Computed properties of Mo2S2SeTe (Pm)

The starting structure is that of MoSe2 (P6_3/mmc), with 1/2 of the Se replaced by S and 1/4 of the Se replaced by Te in one ordered arrangement.

We optimised the atoms and lattice with plane-wave PBE+D3(BJ) in VASP, keeping the symmetry.

Computing times, on virtual CPUs of a shared server
Method | k-points | One run
PBE+D3(BJ) (VASP) | 6×10×3 | 5 min on 2 CPUs
One run is the wall time to compute the 12-atom cell from scratch, at fixed geometry with those k-points, plus any analysis of its bands, orbitals and charges, which differs between methods.

Spin-orbit coupling is left out of the properties listed below, though the crystal holds Te. The formation energy's elemental references include the S8 molecule. In PBE+D3(BJ), the conduction edge lies off the points of symmetry and was only roughly located, which at times puts the electron mass 10% or more off.

Monoclinic, Pm (No. 6), with a = 5.621 Å, b = 3.262 Å, c = 12.855 Å, β = 90.5°
S 1b (0.175, 1/2, 0.6266), 1a (0.328, 0, 0.3700), 1b (0.176, 1/2, 0.8658), 1a (0.671, 0, 0.6298)
Se 1b (0.824, 1/2, 0.1242), 1a (0.680, 0, 0.8792)
Mo 1b (0.162, 1/2, 0.2540), 1a (0.338, 0, 0.7474), 1a (0.654, 0, 0.2526), 1b (0.845, 1/2, 0.7464)
Te 1a (0.319, 0, 0.1011), 1b (0.827, 1/2, 0.4030)

Property | PBE+D3(BJ)
Band gap (eV) | 0.43
Formation energy (eV/atom) | −0.715
Volume per atom (Å³) | 19.64
Harmonic-mean electron mass (m_e) | 0.703
Harmonic-mean hole mass (m_e) | 3.11

In PBE+D3(BJ) the gap is indirect; the valence edge is mainly Mo d and Te p; the conduction edge is mainly Mo d.